Relaxed structures: Sb4Se3Te3

One point defect at a time was put into a sheet of Sb4Se3Te3: Sb vacancy (site 1 of 4); Sb vacancy (site 2 of 4); Te vacancy (site 1 of 3). The perfect cell has 20 atoms. Its lattice was held, and the atoms relaxed.

A sheet of Sb4Se3Te3, relaxed in PBEsol (VASP):
20
Lattice="0 -8.2382 0 7.1336 4.1191 0 0 0 20.1668" pbc="T T F"
Te 1.198 -6.179 6.546
Te 4.75 -4.119 6.542
Te 1.198 -2.06 6.546
Te 4.75 0 6.542
Sb 2.383 -4.119 8.31
Sb 5.941 -2.06 8.307
Sb 2.383 0 8.31
Sb 5.941 2.06 8.307
Se 7.129 -4.119 10.083
Se 3.574 -2.06 10.106
Se 7.129 0 10.083
Se 3.574 2.06 10.106
Sb 1.151 -6.179 11.908
Sb 4.788 -4.119 11.876
Sb 1.151 -2.06 11.908
Sb 4.788 0 11.876
Se 5.953 -2.06 13.383
Se 5.953 2.06 13.383
Te 2.368 -4.119 13.645
Te 2.368 0 13.645

A neutral Sb vacancy (site 1 of 4) in a sheet of Sb4Se3Te3, 20-atom cell, relaxed in r2SCAN (VASP):
19
Lattice="0 -8.3353 0 7.217 4.1676 0 0 0 20.1668" pbc="T T F"
Te 1.14 -6.265 6.608
Te 4.727 -4.168 6.638
Te 1.14 -2.07 6.608
Te 4.742 0 6.562
Sb 5.91 -2.092 8.298
Sb 2.247 0 8.282
Sb 5.91 2.092 8.298
Sb 2.332 -4.168 8.5
Se 7.113 -4.168 10.07
Se 3.519 -6.173 10.194
Se 3.519 -2.163 10.194
Se 0.051 -4.168 10.361
Sb 4.553 -4.168 11.805
Sb 0.926 -6.244 11.981
Sb 0.926 -2.091 11.981
Te 4.539 0 12.465
Se 5.891 -1.968 13.497
Se 5.891 1.968 13.497
Te 2.258 -4.168 13.665

A neutral Sb vacancy (site 1 of 4) in a sheet of Sb4Se3Te3, 20-atom cell, relaxed in PBEsol (VASP):
19
Lattice="0 -8.2382 0 7.1336 4.1191 0 0 0 20.1668" pbc="T T F"
Te 4.667 0 6.625
Te 1.145 -6.202 6.663
Te 4.674 -4.119 6.663
Te 1.145 -2.036 6.663
Sb 5.848 -2.064 8.357
Sb 2.277 0 8.425
Sb 5.848 2.064 8.357
Sb 2.271 -4.119 8.482
Se 7.024 -4.119 10.122
Se 3.461 -6.151 10.21
Se 3.461 -2.087 10.21
Se 0.024 -4.119 10.302
Sb 0.966 -6.185 11.948
Sb 4.601 -4.119 11.935
Sb 0.966 -2.053 11.948
Te 4.404 0 12.11
Se 5.773 -1.96 13.401
Se 5.773 1.96 13.401
Te 2.227 -4.119 13.683

A neutral Sb vacancy (site 2 of 4) in a sheet of Sb4Se3Te3, 20-atom cell, relaxed in r2SCAN (VASP):
19
Lattice="0 -8.3353 0 7.217 4.1676 0 0 0 20.1668" pbc="T T F"
Te 1.347 -6.251 6.531
Te 4.938 -4.176 6.456
Te 4.938 0.009 6.456
Te 6.41 2.084 7.67
Sb 2.576 -4.16 8.269
Sb 6.228 -2.084 8.335
Sb 2.576 -0.008 8.269
Se 3.557 -6.251 9.829
Se 0.107 -4.228 10.02
Se 0.107 0.061 10.02
Se 3.717 -2.084 10.103
Sb 1.267 -6.251 11.725
Sb 4.954 -4.146 11.878
Sb 1.317 -2.084 11.905
Sb 4.954 -0.022 11.878
Se 6.09 -2.084 13.289
Se 6.088 2.084 13.327
Te 2.491 -4.138 13.589
Te 2.491 -0.03 13.589

A neutral Sb vacancy (site 2 of 4) in a sheet of Sb4Se3Te3, 20-atom cell, relaxed in PBEsol (VASP):
19
Lattice="0 -8.2382 0 7.1336 4.1191 0 0 0 20.1668" pbc="T T F"
Te 1.353 -6.179 6.531
Te 4.912 -4.161 6.518
Te 4.912 0.042 6.518
Te 6.365 2.06 7.975
Sb 2.541 -4.092 8.288
Sb 6.121 -2.06 8.256
Sb 2.541 -0.027 8.288
Se 3.563 -6.179 9.893
Se 0.105 -4.139 9.994
Se 0.105 0.02 9.994
Se 3.673 -2.06 10.073
Sb 1.283 -6.179 11.729
Sb 4.88 -4.107 11.824
Sb 1.254 -2.06 11.799
Sb 4.88 -0.012 11.824
Se 6.02 -2.06 13.264
Se 6.011 2.06 13.288
Te 2.435 -4.081 13.54
Te 2.435 -0.038 13.54

A neutral Te vacancy (site 1 of 3) in a sheet of Sb4Se3Te3, 20-atom cell, relaxed in r2SCAN (VASP):
19
Lattice="0 -8.3353 0 7.217 4.1676 0 0 0 20.1668" pbc="T T F"
Te 1.195 -6.269 6.499
Te 4.808 -4.168 6.479
Te 1.195 -2.066 6.499
Te 4.836 0 6.537
Sb 2.426 -4.168 8.066
Sb 5.993 -2.042 8.283
Sb 5.993 2.042 8.283
Sb 2.419 0 8.36
Se 3.646 -1.992 10.064
Se 0.045 0 10.1
Se 7.118 0 10.128
Se 3.646 1.992 10.064
Sb 4.934 0 11.616
Sb 1.146 -6.661 12.077
Sb 4.721 -4.168 12.104
Sb 1.146 -1.674 12.077
Se 6.066 -2.185 13.382
Se 6.066 2.185 13.382
Te 2.374 -4.168 13.709

A neutral Te vacancy (site 1 of 3) in a sheet of Sb4Se3Te3, 20-atom cell, relaxed in PBEsol (VASP):
19
Lattice="0 -8.2382 0 7.1336 4.1191 0 0 0 20.1668" pbc="T T F"
Te 1.172 -6.207 6.556
Te 4.741 -4.119 6.555
Te 1.172 -2.032 6.556
Te 4.726 0 6.56
Sb 2.392 -4.119 8.243
Sb 5.932 -2.034 8.312
Sb 5.932 2.034 8.312
Sb 2.364 0 8.365
Se 7.111 -4.119 10.06
Se 3.559 -2.043 10.094
Se 3.559 2.043 10.094
Se 7.113 0 10.177
Sb 4.883 0 11.754
Sb 1.205 -6.421 11.935
Sb 4.737 -4.119 11.948
Sb 1.205 -1.817 11.935
Se 5.991 -2.086 13.335
Se 5.991 2.086 13.335
Te 2.315 -4.119 13.583
